Computed properties of Mn4Fe2InGa (Pmmm)

This crystal was modelled from Mn2FeGa (P4/mmm) by making a 1 + 1 superlattice of Ga and Al (100) planes ({110} on the underlying tetragonal axes), then replacing Al by In.

PBEsol: plane-wave DFT (our DFT code), gave the structure
PET-OMat-S: machine-learned potential, relaxed for itself
r2SCAN: meta-GGA DFT (GPAW), at the PBEsol geometry

Computing times, on virtual CPUs of a shared AMD EPYC server
Method | k-points | One run
PBEsol (our DFT code) | 12×10×5 | 2 min on 1 CPU
r2SCAN (GPAW) | 12×10×5 | not given
r2SCAN-L (VASP) | 12×10×5 | not given
PET-OMat-S | n/a | under 1 s on 1 CPU
PBEsol+DMFT (w2dynamics) | 10×10×6 | not given
One run is the wall time to compute the 8-atom cell from scratch, at fixed geometry with those k-points, plus any analysis of its bands, orbitals and charges, which differs between methods. DMFT's k-points and times are for primitive cells, which can have fewer atoms, and one run covers its bands and all the iterations of its loop.

The formation energy's elemental references include antiferromagnetic fcc Mn. The density of states is a broadened average over interpolated bands, and can be 20% or more from the value at the Fermi level itself. Bulk Mn4Fe2InGa was computed with parallel spins. At its relaxed geometry under PBEsol, the lower of two antiparallel starts ends within 15 meV per magnetic atom, so the true order is left open.

Property | Method and value
Formation energy (eV/atom) | PBEsol gives 0.137, PET-OMat-S gives 0.092
Spin moment per atom (μB) | PBEsol gives 1.55, r2SCAN gives 2.09
Volume per atom (Å³) | PBEsol gives 12.53, PET-OMat-S gives 13.12
Bulk modulus (GPa) | PBEsol gives 138, PET-OMat-S gives 55
Density of states at E_F (states/eV per atom) | PBEsol gives 0.96, r2SCAN gives 0.82

It has no band gap in PBEsol, and the states at the Fermi level are mainly Mn d and Fe d. The hybrid HSE06 in our DFT code has no result, as it relaxes the parent to another structure. Dynamical mean-field theory (PBEsol+DMFT in w2dynamics; U = 6.6 eV and J = 0.82 eV on Fe d; U = 6 eV and J = 0.76 eV on Mn d) describes the paramagnet at 600 K. Such results depend on U and J. The paramagnet is a bad metal, in which d electrons of Mn and Fe scatter too strongly to form quasiparticles, so it has no mass enhancement. It has unscreened d moments of up to 2.8 μB.

At 0 K, PBEsol finds no imaginary vibration at the zone centre. In PBEsol it is unstable against its elements.

The crystal is orthorhombic (Pmmm). Its primitive cell in extended XYZ format, in Å:
8
Lattice="0 -3.4278 0 -3.8765 0 0 0 0 -7.5425" pbc="T T T"
Mn -1.938 -1.714 -0.123
Mn -1.938 -1.714 -3.648
Mn 0 -1.714 -5.657
Mn 0 -1.714 -1.886
Fe 0 0 -0.079
Fe 0 0 -3.692
In -1.938 0 -5.657
Ga -1.938 0 -1.886